Relaxed structures: NbRe3S4Te4

One point defect at a time was put into NbRe3S4Te4: Te vacancy (next to 3 Re); S-on-Re antisite. The perfect cell has 24 atoms. Its lattice was held, and the atoms relaxed.

NbRe3S4Te4 (R3m), relaxed in PBEsol (Quantum ESPRESSO):
{"group": "R3m", "cell": {"a": 7.023, "c": 18.246}, "sites": [["Nb", "3a", 0, 0, 0.9053], ["Re", "9b", 0.203, 0.4061, 0.6995], ["S", "3a", 0, 0, 0.1266], ["S", "9b", 0.177, 0.3541, 0.9601], ["Te", "3a", 0, 0, 0.6287], ["Te", "9b", 0.168, 0.3359, 0.4535]]}

A neutral Te vacancy (next to 3 Re) in NbRe3S4Te4 (R3m), 24-atom cell, relaxed in PBEsol (Quantum ESPRESSO):
{"group": "R3m", "cell": {"a": 7.023, "c": 36.492}, "sites": [["Nb", "3a", 0, 0, 0.4534], ["Nb", "3a", 0, 0, 0.9525], ["Re", "9b", 0.0726, 0.5363, 0.6834], ["Re", "9b", 0.0734, 0.5367, 0.1835], ["S", "3a", 0, 0, 0.0636], ["S", "3a", 0, 0, 0.5622], ["S", "9b", 0.0197, 0.5099, 0.3133], ["S", "9b", 0.0213, 0.5107, 0.8139], ["Te", "3a", 0, 0, 0.3138], ["Te", "9b", 0.0036, 0.5018, 0.0604], ["Te", "9b", 0.0104, 0.5052, 0.5589]]}

A neutral S-on-Re antisite in NbRe3S4Te4 (R3m), 24-atom cell, relaxed in PBEsol (Quantum ESPRESSO):
24
Lattice="-3.5113 6.0818 0 3.5113 6.0818 0 -3.5113 2.0273 -12.1641" pbc="T T T"
Te -3.535 6.095 -11.461
S -5.162 9.204 -11.449
S -1.867 9.187 -11.402
S -3.53 12.032 -11.449
Nb 0.007 8.105 -10.433
Te -3.378 4.144 -8.45
Te -1.767 6.936 -8.45
Te -5.345 7.141 -8.192
S -3.394 10.069 -8.115
S -1.555 9.007 -6.935
Re -1.481 3.338 -6.597
Re -0.12 5.695 -6.597
S -3.414 8.174 -5.472
S -1.764 11.033 -5.472
S -2.004 5.212 -5.306
Te 0.079 8.063 -5.249
Nb -0.136 4.133 -4.316
S -3.548 6.103 -2.306
Te -1.793 3.047 -2.16
Te -0.024 6.112 -2.16
Te -1.837 9.17 -2.216
Re -0.024 1.6 -0.592
Re -2.17 5.307 -0.598
Re 2.114 5.302 -0.592
